Relaxed structures: CoPd4In5

In CoPd4In5, every Co atom was replaced by Mn or Fe. Each began in the structure of CoPd4In5, and the atoms and the lattice relaxed within its symmetry.

CoPd4In5 (P4/mmm), spin-polarized, relaxed in BEEF-vdW (VASP):
{"group": "P4/mmm", "cell": {"a": 3.265, "c": 16.817}, "sites": [["Co", "1a", 0, 0, 0], ["In", "1d", 0.5, 0.5, 0.5], ["In", "2h", 0.5, 0.5, 0.0907], ["In", "2h", 0.5, 0.5, 0.2951], ["Pd", "2g", 0, 0, 0.1919], ["Pd", "2g", 0, 0, 0.3973]]}

FePd4In5 (P4/mmm), spin-polarized, relaxed in BEEF-vdW (VASP):
{"group": "P4/mmm", "cell": {"a": 3.275, "c": 17.006}, "sites": [["Fe", "1a", 0, 0, 0], ["In", "1d", 0.5, 0.5, 0.5], ["In", "2h", 0.5, 0.5, 0.0964], ["In", "2h", 0.5, 0.5, 0.2982], ["Pd", "2g", 0, 0, 0.1964], ["Pd", "2g", 0, 0, 0.3981]]}
